Computed properties of Au2AlSn (P-6m2)

The starting structure is that of SnCu (P6_3/mmc), with half of the Sn replaced by Al and Cu replaced by Au in one ordered arrangement.

The geometry is from PBEsol (GPAW, 550 eV cutoff) under symmetry constraints. Values from LDA (VASP) follow a separate relaxation.

Computing times, on virtual CPUs of a shared server
Method | k-points | One run
PBEsol (GPAW) | 10×10×6 | 68 s on 2 CPUs
LDA (VASP) | 10×10×6 | not given
SCAN (VASP) | 10×10×6 | not given
One run is the wall time to compute the 4-atom cell from scratch, at fixed geometry with those k-points, plus any analysis of its bands, orbitals and charges, which differs between methods.

The density of states is a broadened average over interpolated bands, and can be 20% or more from the value at the Fermi level itself. The Fermi velocity is from interpolated bands, which at times puts it 10 to 20% too low.

data_Au2AlSn
_symmetry_space_group_name_H-M 'P-6m2'
_symmetry_Int_Tables_number 187
_cell_length_a 4.087
_cell_length_b 4.087
_cell_length_c 5.63
_cell_angle_alpha 90
_cell_angle_beta 90
_cell_angle_gamma 120
loop_
_atom_site_label
_atom_site_fract_x
_atom_site_fract_y
_atom_site_fract_z
Al1 0 0 0
Sn1 0.3333 0.6667 0.5
Au1 0.6667 0.3333 0.2393

Formation energy (eV/atom): PBEsol gives −0.261, LDA gives −0.281
Volume per atom (Å³): PBEsol gives 20.36, LDA gives 19.88
Density of states at E_F (states/eV per atom): PBEsol gives 0.28, LDA gives 0.27
Mean Fermi velocity (10⁵ m/s): PBEsol gives 11.2, LDA gives 11.2

It has no band gap in PBEsol. The machine-learned potential SevenNet-l3i5 has no result, as it relaxes the parent to another structure.